Relaxed structures: SmTlSe2

Films of SmTlSe2 with (11-20) faces were cut to different thicknesses. Each has the bulk's composition, and bare surfaces. The in-plane lattice was held at the bulk's, and all atoms relaxed.

The (11-20) surface of SmTlSe2 (R-3m), 4.2 Å film, spin-polarized, relaxed in PBEsol (our DFT code):
8
Lattice="7.797 -0.0007 0 -2.3023 6.969 0 0 0 15.1184" pbc="T T F"
Se 1.576 1.611 6.596
Tl -1.151 3.485 6.563
Se 3.918 5.357 6.596
Sm 3.899 0 6.839
Sm 2.747 3.484 8.279
Se 5.07 1.873 8.523
Se 0.425 5.096 8.523
Tl 0 0 8.556

The (11-20) surface of SmTlSe2 (R-3m), 4.2 Å film, spin-polarized, relaxed in r2SCAN (VASP):
8
Lattice="7.9157 -0.0158 0 -2.3508 7.1159 0 0 0 15.1184" pbc="T T F"
Tl -1.175 3.558 6.521
Se 1.622 1.584 6.554
Se 3.943 5.517 6.554
Sm 3.958 -0.008 6.958
Sm 2.782 3.55 8.16
Tl 0 0 8.598
Se 5.118 1.959 8.565
Se 0.446 5.141 8.565
